Relaxed structures: IrCuO4

Films of IrCuO4 with (110) faces were cut to different thicknesses. Each has the bulk's composition, and bare surfaces. Indices refer to the conventional cell of the ordered crystal (I41md). On the tetragonal axes of the simpler crystal in which Cu and Ir aren't told apart, (110) is of the type {100}. The in-plane lattice was held at the bulk's, and all atoms relaxed.

IrCuO4 (I41md), relaxed in r2SCAN:
{"group": "I4_1md", "cell": {"a": 6.241, "c": 6.244}, "sites": [["Cu", "4a", 0, 0, 0.7504], ["Ir", "4a", 0, 0, 0.2327], ["O", "8b", 0, 0.1966, 0.4768], ["O", "8b", 0, 0.1998, 0.9957]]}

IrCuO4 (I41md), relaxed in PBEsol:
{"group": "I4_1md", "cell": {"a": 6.235, "c": 6.237}, "sites": [["Cu", "4a", 0, 0, 0.7498], ["Ir", "4a", 0, 0, 0.2325], ["O", "8b", 0, 0.196, 0.4767], ["O", "8b", 0, 0.199, 0.9963]]}

The (110) surface of IrCuO4 (I41md), 4.4 Å film, relaxed in r2SCAN:
12
Lattice="5.4059 -0.0007 0 -1.7998 5.0975 0 0 0 16.9591" pbc="T T F"
O 0.554 0.138 6.42
O 2.237 2.533 6.42
Ir 1.395 1.335 7.538
Cu 3.198 3.883 7.504
O 2.757 0.156 8.117
O 0.034 2.514 8.117
O 0.054 0.156 8.842
O 2.736 2.514 8.842
Ir 4.098 1.335 9.421
Cu 0.495 3.884 9.456
O 3.257 0.137 10.54
O -0.466 2.533 10.54

The (110) surface of IrCuO4 (I41md), 4.4 Å film, relaxed in PBEsol:
12
Lattice="5.4006 -0.0008 0 -1.7982 5.0924 0 0 0 16.9591" pbc="T T F"
O 0.565 0.115 6.474
O 2.222 2.553 6.474
Cu 3.195 3.879 7.537
Ir 1.394 1.334 7.582
O 2.819 0.167 8.074
O -0.032 2.5 8.074
O 0.119 0.168 8.885
O 2.668 2.5 8.885
Ir 4.094 1.333 9.377
Cu 0.495 3.88 9.422
O 3.265 0.114 10.485
O -0.478 2.553 10.485

The (110) surface of IrCuO4 (I41md), 6.6 Å film, relaxed in r2SCAN:
18
Lattice="5.4059 -0.0007 0 -1.7998 5.0975 0 0 0 19.1636" pbc="T T F"
O 0.512 0.457 6.019
O 2.485 2.284 6.634
Ir 0.986 1.429 7.374
Cu 2.769 3.894 7.442
O 0.546 3.131 7.894
O 4.605 0.577 8.073
O 1.924 0.598 8.748
O 3.521 3.071 8.923
Ir 3.606 1.276 9.582
Cu -0.117 3.655 9.582
O -0.079 1.793 10.241
O 1.726 4.562 10.416
O 2.615 1.985 11.091
O -0.832 4.106 11.27
Cu 0.947 1.359 11.722
Ir 2.822 3.954 11.789
O 4.93 0.554 12.529
O 2.064 3.184 13.145

The (110) surface of IrCuO4 (I41md), 6.6 Å film, relaxed in PBEsol:
18
Lattice="5.4006 -0.0008 0 -1.7982 5.0924 0 0 0 19.1636" pbc="T T F"
O 0.631 0.118 6.224
O 2.436 2.289 6.532
Cu 3.052 3.887 7.315
Ir 1.009 1.439 7.366
O 0.448 3.077 7.872
O 4.602 0.631 8.052
O 1.948 0.638 8.775
O 3.498 3.084 8.924
Ir 3.626 1.308 9.582
Cu -0.089 3.691 9.582
O -0.057 1.779 10.24
O 1.754 4.595 10.389
O 2.663 2.003 11.112
O -0.847 3.993 11.292
Cu 0.848 1.626 11.849
Ir 2.822 3.977 11.797
O 4.947 0.512 12.631
O 1.703 3.181 12.94

The (110) surface of IrCuO4 (I41md), 8.8 Å film, relaxed in r2SCAN:
24
Lattice="5.4059 -0.0007 0 -1.7998 5.0975 0 0 0 21.368" pbc="T T F"
O 0.465 0.734 5.887
O 2.632 2.261 6.613
Ir 1.127 1.416 7.316
Cu 2.872 3.825 7.517
O 0.803 3.13 7.95
O 4.795 0.48 8.112
O 2.053 0.561 8.657
O 3.778 2.925 8.882
Ir 3.727 1.131 9.586
Cu -0.011 3.608 9.569
O 1.748 4.414 10.335
O -0.036 1.728 10.376
O 2.648 1.866 11.033
O -0.936 4.277 10.992
Cu 0.889 1.059 11.799
Ir 2.827 3.68 11.782
O 4.678 0.376 12.486
O 1.153 3.11 12.711
O 3.895 3.028 13.256
O 1.703 0.582 13.418
Cu 3.772 1.276 13.851
Ir 0.227 3.965 14.052
O 1.732 4.81 14.755
O -0.434 3.282 15.481

The (110) surface of IrCuO4 (I41md), 8.8 Å film, relaxed in PBEsol:
24
Lattice="5.4006 -0.0008 0 -1.7982 5.0924 0 0 0 21.368" pbc="T T F"
O 0.679 0.141 6.172
O 2.526 2.276 6.499
Ir 1.108 1.422 7.336
Cu 3.146 3.846 7.319
O 0.606 3.066 7.919
O 4.736 0.585 8.073
O 2.043 0.628 8.728
O 3.658 3.007 8.894
Ir 3.714 1.22 9.571
Cu -0.015 3.677 9.584
O -0.047 1.83 10.348
O 1.776 4.491 10.314
O -0.946 4.376 11.02
O 2.675 1.944 11.054
Cu 0.884 1.131 11.784
Ir 2.814 3.766 11.797
O 4.557 0.46 12.474
O 1.144 3.174 12.64
O 3.837 3.131 13.295
O 1.505 0.52 13.449
Cu 4.045 1.299 14.049
Ir 0.209 3.968 14.032
O 1.627 4.822 14.869
O -0.22 2.687 15.196
